Relaxed structures: AlGaAs2

The amount of Ge in AlGaAs2 was varied, by putting it in place of one Ga atom (site 1 of 3) in cells of 36 and 24 atoms. In each cell the atoms and the lattice relaxed.

AlGaAs2 (Cm), relaxed in PBEsol (GPAW):
{"group": "Cm", "cell": {"a": 14.914, "b": 4.015, "c": 9.578, "beta": 105.84}, "sites": [["Al", "2a", 0.0558, 0, 0.6115], ["Al", "2a", 0.2222, 0.5, 0.9445], ["Al", "2a", 0.4443, 0, 0.8881], ["As", "2a", 0.0138, 0.5, 0.1523], ["As", "2a", 0.0691, 0.5, 0.7638], ["As", "2a", 0.1805, 0, 0.4868], ["As", "2a", 0.2359, 0, 0.0966], ["As", "2a", 0.3472, 0.5, 0.8203], ["As", "2a", 0.4032, 0.5, 0.4306], ["Ga", "2a", 0.1116, 0, 0.2224], ["Ga", "2a", 0.2783, 0.5, 0.5548], ["Ga", "2a", 0.3891, 0, 0.2774]]}

Ge substituting for Ga (site 1 of 3) in AlGaAs2 (Cm), 11.1% Ge, relaxed in PBEsol (GPAW):
36
Lattice="-2.5747 0 9.2305 7.4509 -6.0511 0.0176 7.4509 6.0511 0.0176" pbc="T T T"
Al 11.463 -2.028 0.539
Al 3.996 0 0.519
Al 11.463 2.028 0.539
Al 7.996 -4.04 1.072
Al 7.993 0 1.054
Al 7.996 4.04 1.072
As 9.267 -2.013 1.677
As 1.812 0 1.665
As 9.267 2.013 1.677
As 5.808 -4.034 2.203
As 5.808 0 2.194
As 5.808 4.034 2.203
Al 5.621 -2.015 3.6
Al 13.072 0 3.618
Al 5.621 2.015 3.6
Ga 9.606 -2.038 4.132
Ga 2.159 0 4.116
Ga 9.606 2.038 4.132
As 10.868 0 4.742
As 3.438 -2.013 4.751
As 3.438 2.013 4.751
As 7.418 -2.023 5.275
As -0.039 0 5.263
As 7.418 2.023 5.275
Ga 7.248 -4.037 6.688
Ga 7.247 0 6.669
Ga 7.248 4.037 6.688
Ga 3.779 -1.999 7.184
Ge 11.278 0 7.203
Ga 3.779 1.999 7.184
As 5.07 0 7.849
As 5.064 -3.997 7.864
As 5.064 3.997 7.864
As 1.6 -2.011 8.347
As 1.6 2.011 8.347
As 9.061 0 8.362

Ge substituting for Ga (site 1 of 3) in AlGaAs2 (Cm), 16.7% Ge, relaxed in PBEsol (GPAW):
24
Lattice="-7.4537 2.0362 -0.0087 -0.0134 8.095 -0.0072 2.5944 -4.0435 -9.1994" pbc="T T T"
Al -0.853 -2.01 -8.697
Al -0.862 2.027 -8.696
Al -4.323 0.022 -8.166
Al -4.321 4.047 -8.164
As -3.067 6.087 -7.577
As -3.048 2.033 -7.548
As 0.945 -2.019 -7.02
As 0.942 2.024 -7.024
Al 0.753 0.002 -5.63
Al 0.742 4.05 -5.641
Ga -2.726 2.043 -5.097
Ga -2.723 6.077 -5.125
As -1.442 0.016 -4.499
As -1.448 4.067 -4.504
As -4.911 6.078 -3.985
As -4.919 2.035 -3.949
Ga -5.089 4.073 -2.567
Ga -5.08 8.086 -2.581
Ga -1.136 4.057 -2.078
Ge -1.018 -0.004 -2.035
As 0.182 2.104 -1.396
As 0.197 5.997 -1.395
As -3.288 4.053 -0.89
As -3.272 8.097 -0.895
